Relaxed structures: TaSn2S4Se2

Sheets with different numbers of layers were taken from layered TaSn2S4Se2, stacked as in the bulk. Each sheet stands free in vacuum, and its atoms and in-plane lattice relaxed.

A sheet of TaSn2S4Se2 (C2/m), 1 layer, relaxed in r2SCAN+D3(BJ):
9
Lattice="3.593 0 0 -1.7965 9.8276 0 0 0 16.2019" pbc="T T F"
Se 0 2.048 6.52
S 1.797 5.471 6.629
S 0 8.769 6.735
Ta 0 0 8.101
Sn 1.797 3.313 8.099
Sn 0 6.514 8.103
S 1.797 1.058 9.467
S 0 4.356 9.573
Se 1.797 7.78 9.682

A sheet of TaSn2S4Se2 (C2/m), 1 layer, relaxed in rVV10:
9
Lattice="3.6529 0 0 -1.8265 10.0449 0 0 0 16.2019" pbc="T T F"
Se 0 2.066 6.487
S 1.826 5.592 6.594
S 0 8.991 6.723
Ta 0 0 8.101
Sn 1.826 3.391 8.102
Sn 0 6.654 8.1
S 1.826 1.054 9.479
S 0 4.453 9.608
Se 1.826 7.979 9.714

A sheet of TaSn2S4Se2 (C2/m), 2 layers, relaxed in r2SCAN+D3(BJ):
18
Lattice="3.5926 0 0 -1.7963 9.8327 0 0 0 22.0786" pbc="T T F"
Se 0 2.04 6.472
S 1.796 5.484 6.525
S 0 8.837 6.721
Sn 1.796 3.33 7.998
Sn 0 6.541 7.988
Ta 0 0.014 8.142
S 1.796 1.108 9.459
S 0 4.37 9.47
Se 1.796 7.774 9.617
Se 1.796 5.363 12.462
S 0 2.196 12.62
S 0 8.767 12.608
Ta 1.796 3.29 13.937
Sn 0 6.596 14.09
Sn 1.796 9.806 14.081
S 0 4.3 15.357
Se 1.796 1.264 15.607
S 1.796 7.653 15.554

A sheet of TaSn2S4Se2 (C2/m), 2 layers, relaxed in rVV10:
18
Lattice="3.6577 0 0 -1.8288 10.0721 0 0 0 22.0786" pbc="T T F"
Se 0 2.036 6.492
S 1.829 5.618 6.479
S 0 9.13 6.799
Sn 1.829 3.434 7.974
Sn 0 6.711 7.976
Ta 0 0.011 8.289
S 0 4.466 9.497
S 1.829 1.138 9.554
Se 1.829 7.983 9.713
Se 1.829 5.474 12.366
S 0 2.247 12.524
S 0 8.991 12.581
Ta 1.829 3.373 13.79
Sn 0 6.746 14.103
Sn 1.829 10.023 14.105
S 0 4.326 15.28
Se 1.829 1.348 15.587
S 1.829 7.838 15.6
